Ca2MgPd4Al3 (P-4m2)

This crystal was built from Ca2MgPt4Al3 (P-4m2) by replacing Pt by Pd.

Method
Structure relaxed by r2SCAN in the program VASP. Also run on that structure: the hybrid HSE06 (VASP). Relaxed separately: the machine-learned potential MACE-MPA-0.

Computing times, on virtual CPUs of a shared Intel Xeon server
Method | k-points | One run
r2SCAN (VASP) | 8×8×3 | 4 min on 2 CPUs
TASK (VASP) | 8×8×3 | 38 min on 1 CPU
TPSS (VASP) | 8×8×3 | 8.7 min on 2 CPUs
HSE06 (VASP) | 8×8×4 | 28 min on 16 CPUs
MACE-MPA-0 | n/a | under 1 s on 1 CPU
One run is the wall time to compute the 10-atom cell from scratch, at fixed geometry with those k-points, plus any analysis of its bands, orbitals and charges, which differs between methods. HSE06 (VASP) takes its exact exchange from every second k-point along each axis.

HSE06 tends to make a metal's bands too wide and its moments too large, so a GGA is often nearer to measurement. The density of states is a broadened average over interpolated bands, and can be 20% or more from the value at the Fermi level itself.

Structure
{"space_group": "P-4m2 (No. 115)", "abc_angstrom": [4.365, 4.365, 10.165], "angles": [90, 90, 90], "sites": [["Mg", "1a", 0, 0, 0], ["Al", "1b", 0.5, 0.5, 0], ["Al", "2g", 0.5, 0, 0.3812], ["Ca", "2g", 0, 0.5, 0.26], ["Pd", "1c", 0.5, 0.5, 0.5], ["Pd", "1d", 0, 0, 0.5], ["Pd", "2g", 0.5, 0, 0.1387]]}

Properties
Property | Method and value
Formation energy (eV/atom) | r2SCAN gives −0.769, MACE-MPA-0 gives −0.757
Volume per atom (Å³) | r2SCAN gives 19.37, MACE-MPA-0 gives 19.68
Bulk modulus (GPa) | MACE-MPA-0 gives 70
Density of states at E_F (states/eV per atom) | r2SCAN gives 0.43, HSE06 gives 0.35

It has no band gap in r2SCAN, and the states at the Fermi level are mainly Pd d and Pd p. It has none in HSE06 either.

Stability
At 0 K, MACE-MPA-0 finds no imaginary vibration in a supercell of 40 atoms.